Relaxed structures: VCr3

Films of VCr3 with (001) faces were cut to different thicknesses. Each has the bulk's composition, and bare surfaces. Indices refer to the conventional cell of the ordered crystal (Cmcm). On the cubic axes of the simpler crystal in which V and Cr aren't told apart, (001) is of the type {110}. The in-plane lattice was held at the bulk's, and all atoms relaxed.

VCr3 (Cmcm), relaxed in PBEsol:
{"group": "Cmcm", "cell": {"a": 5.689, "b": 8.039, "c": 4.029}, "sites": [["Cr", "4c", 0, 0.3751, 0.25], ["Cr", "8g", 0.248, 0.375, 0.75], ["V", "4c", 0, 0.1251, 0.75]]}

VCr3 (Cmcm), relaxed in r2SCAN+rVV10:
{"group": "Cmcm", "cell": {"a": 5.707, "b": 8.07, "c": 4.041}, "sites": [["Cr", "4c", 0, 0.3748, 0.25], ["Cr", "8g", 0.2476, 0.375, 0.75], ["V", "4c", 0, 0.1248, 0.75]]}

The (001) surface of VCr3 (Cmcm), 4.0 Å film, relaxed in r2SCAN:
8
Lattice="4.954 -0.0012 0 -1.6492 4.6714 0 0 0 15.0144" pbc="T T F"
V 4.17 0.553 6.5
Cr 1.655 0.59 6.61
Cr 3.299 2.913 6.61
Cr 0.787 2.948 6.679
Cr 2.518 1.723 8.336
Cr 0.005 1.757 8.405
Cr 1.649 4.08 8.405
V -0.866 4.117 8.514

The (001) surface of VCr3 (Cmcm), 4.0 Å film, relaxed in PBEsol:
8
Lattice="4.9242 0 0 -1.6383 4.6437 0 0 0 15.0144" pbc="T T F"
V 4.138 0.557 6.516
Cr 1.647 0.587 6.617
Cr 3.28 2.896 6.617
Cr 0.789 2.926 6.667
Cr 2.497 1.717 8.348
Cr 0.006 1.748 8.398
Cr 1.639 4.057 8.398
V -0.852 4.087 8.499

The (001) surface of VCr3 (Cmcm), 4.0 Å film, relaxed in r2SCAN+rVV10:
8
Lattice="4.9422 -0.0014 0 -1.6456 4.6602 0 0 0 15.0144" pbc="T T F"
V 4.162 0.551 6.495
Cr 1.651 0.589 6.607
Cr 3.291 2.906 6.607
Cr 0.784 2.941 6.676
Cr 2.513 1.718 8.338
Cr 0.006 1.753 8.408
Cr 1.645 4.07 8.408
V -0.866 4.108 8.52

The (001) surface of VCr3 (Cmcm), 6.0 Å film, relaxed in r2SCAN:
12
Lattice="4.954 -0.0012 0 -1.6492 4.6714 0 0 0 17.0289" pbc="T T F"
V 4.12 0.589 6.462
Cr 1.66 0.594 6.559
Cr 0.836 2.913 6.607
Cr 3.297 2.907 6.559
Cr 2.499 1.736 8.514
Cr 0.004 1.762 8.514
V -0.844 4.101 8.514
Cr 1.645 4.08 8.514
Cr 0.836 2.913 10.422
Cr 1.66 0.594 10.47
Cr 3.297 2.907 10.47
V 4.12 0.589 10.567

The (001) surface of VCr3 (Cmcm), 6.0 Å film, relaxed in PBEsol:
12
Lattice="4.9242 0 0 -1.6383 4.6437 0 0 0 17.0289" pbc="T T F"
V 4.094 0.588 6.478
Cr 1.649 0.589 6.572
Cr 0.832 2.896 6.61
Cr 3.279 2.892 6.572
Cr 0.003 1.748 8.514
Cr 2.483 1.728 8.514
V -0.834 4.075 8.514
Cr 1.638 4.059 8.514
Cr 0.832 2.896 10.419
Cr 1.649 0.589 10.457
Cr 3.279 2.892 10.457
V 4.094 0.588 10.55

The (001) surface of VCr3 (Cmcm), 6.0 Å film, relaxed in r2SCAN+rVV10:
12
Lattice="4.9422 -0.0014 0 -1.6456 4.6602 0 0 0 17.0289" pbc="T T F"
V 4.11 0.587 6.461
Cr 1.656 0.592 6.56
Cr 0.833 2.906 6.607
Cr 3.289 2.9 6.56
Cr 2.493 1.731 8.514
Cr 0.004 1.757 8.514
V -0.842 4.091 8.514
Cr 1.641 4.071 8.514
Cr 0.833 2.906 10.422
Cr 1.656 0.592 10.469
Cr 3.289 2.9 10.469
V 4.11 0.587 10.567

The (001) surface of VCr3 (Cmcm), 8.1 Å film, relaxed in r2SCAN:
16
Lattice="4.954 -0.0012 0 -1.6492 4.6714 0 0 0 19.0433" pbc="T T F"
V 4.124 0.586 6.483
Cr 1.659 0.593 6.559
Cr 0.832 2.915 6.601
Cr 3.297 2.908 6.559
Cr 2.488 1.744 8.502
Cr 0.006 1.763 8.5
V -0.834 4.095 8.497
Cr 1.645 4.078 8.5
Cr 1.66 0.592 10.543
V 4.139 0.575 10.546
Cr 0.817 2.926 10.541
Cr 3.298 2.908 10.543
Cr 2.473 1.755 12.443
Cr 0.008 1.762 12.484
Cr 1.645 4.077 12.484
V -0.819 4.084 12.56

The (001) surface of VCr3 (Cmcm), 8.1 Å film, relaxed in PBEsol:
16
Lattice="4.9242 0 0 -1.6383 4.6437 0 0 0 19.0433" pbc="T T F"
V 4.097 0.586 6.503
Cr 1.649 0.59 6.578
Cr 0.83 2.897 6.609
Cr 3.278 2.893 6.578
Cr 2.471 1.736 8.51
Cr 0.005 1.75 8.507
V -0.826 4.069 8.505
Cr 1.637 4.057 8.507
Cr 1.649 0.587 10.536
V 4.112 0.575 10.538
Cr 0.815 2.908 10.533
Cr 3.281 2.894 10.536
Cr 2.456 1.747 12.434
Cr 0.008 1.751 12.465
V -0.811 4.058 12.541
Cr 1.637 4.054 12.465

The (001) surface of VCr3 (Cmcm), 8.1 Å film, relaxed in r2SCAN+rVV10:
16
Lattice="4.9422 -0.0014 0 -1.6456 4.6602 0 0 0 19.0433" pbc="T T F"
V 4.114 0.585 6.484
Cr 1.655 0.591 6.561
Cr 0.83 2.908 6.602
Cr 3.29 2.901 6.561
Cr 2.482 1.74 8.505
Cr 0.006 1.758 8.503
V -0.833 4.085 8.5
Cr 1.641 4.068 8.503
Cr 1.656 0.591 10.54
V 4.129 0.574 10.544
Cr 0.815 2.919 10.539
Cr 3.29 2.901 10.54
Cr 2.466 1.75 12.442
Cr 0.007 1.758 12.482
Cr 1.641 4.067 12.482
V -0.817 4.074 12.559
